Trigonal Cs3ScV2O8 from first principles

The starting structure is that of K3ScV2O8 (P-3m1), with K replaced by Cs.

The geometry is from PBE (VASP, 520 eV cutoff) under symmetry constraints. Single-point runs followed with the hybrid HSE06 (VASP) and r2SCAN (Quantum ESPRESSO). Values from the machine-learned potential CHGNet 0.3.0 follow a separate relaxation.

Computing times, on virtual CPUs of a shared server
Method | k-points | One run
PBE (VASP) | 5×5×3 | not given
r2SCAN (Quantum ESPRESSO) | 5×5×3 | 16 min on 8 CPUs
HSE06 (VASP) | 3×3×2 | not given
CHGNet 0.3.0 | n/a | under 1 s on 1 CPU
One run is the wall time to compute the 14-atom cell from scratch, at fixed geometry with those k-points, plus any analysis of its bands, orbitals and charges, which differs between methods.

{"space_group": "P-3m1 (No. 164)", "abc_angstrom": [5.974, 5.974, 8.472], "angles": [90, 90, 120], "sites": [["O", "2d", 0.3333, 0.6667, 0.0965], ["O", "6i", 0.1722, 0.3443, 0.3581], ["Sc", "1b", 0, 0, 0.5], ["V", "2d", 0.3333, 0.6667, 0.2952], ["Cs", "2d", 0.6667, 0.3333, 0.257], ["Cs", "1a", 0, 0, 0]]}

Property | Method and value
Band gap (eV) | PBE gives 3.04, HSE06 gives 4.55, r2SCAN gives 3.52
Formation energy (eV/atom) | PBE gives −2.554
Volume per atom (Å³) | PBE gives 18.70, CHGNet 0.3.0 gives 18.83
Bulk modulus (GPa) | CHGNet 0.3.0 gives 39
Harmonic-mean electron mass (m_e) | PBE gives 1.251

In PBE the gap is indirect; the valence edge is mainly O p; the conduction edge is mainly V d and Sc d.

At 0 K, CHGNet 0.3.0 finds a vibration that is very soft or unstable.